Triclinic Ba3SrSn4O8 from first principles

This crystal was derived from BaSnO2 (P21/c; itself made from BaSnS2 by substitution) by replacing 25% of the Ba by Sr in an ordered pattern.

The geometry is from PBEsol (VASP, 520 eV cutoff). Single-point runs followed with the hybrid HSE06@PBE (GPAW).

Computing times, on virtual CPUs of a shared server
Method | k-points | One run
PBEsol (VASP) | 5×2×5 | not given
HSE06@PBE (GPAW) | 3×1×3 | 2.3 min on 6 CPUs
One run is the wall time to compute the 16-atom cell from scratch, at fixed geometry with those k-points, plus any analysis of its bands, orbitals and charges, which differs between methods.

The HSE06@PBE k-mesh misses a band edge, which was reached by a step of 0.45 eV along the PBEsol bands.

Band gap (eV): PBEsol gives 1.46, HSE06@PBE gives 2.26
Formation energy (eV/atom): PBEsol gives −2.082
Volume per atom (Å³): PBEsol gives 18.88

In PBEsol the gap is indirect; the valence edge is mainly O p, Sn p and Sn s; the conduction edge is mainly Sn p and O p.

At 0 K, the machine-learned potential SevenNet-l3i5+D3(BJ) finds no imaginary vibration in a supercell of 64 atoms. Its PBEsol energy of mixing from BaSnO2 and SrSnO2 in the P21/c structure is +5 meV/atom.

Triclinic, P1 (No. 1), with a = 5.191 Å, b = 5.397 Å, c = 10.791 Å, α = 90.0°, β = 90.4°, γ = 92.6°
O (0.429, 0.115, 0.8128), (0.544, 0.388, 0.3024), (0.546, 0.890, 0.1905), (0.463, 0.618, 0.6926), (0.887, 0.257, 0.6421), (0.885, 0.778, 0.8767), (0.119, 0.737, 0.3753), (0.118, 0.238, 0.1117)
Sn (0.487, 0.750, 0.8754), (0.515, 0.249, 0.1192), (0.515, 0.749, 0.3719), (0.489, 0.252, 0.6323)
Sr (0.980, 0.241, 0.8749)
Ba (0.018, 0.241, 0.3717), (0.019, 0.739, 0.1216), (0.986, 0.757, 0.6291)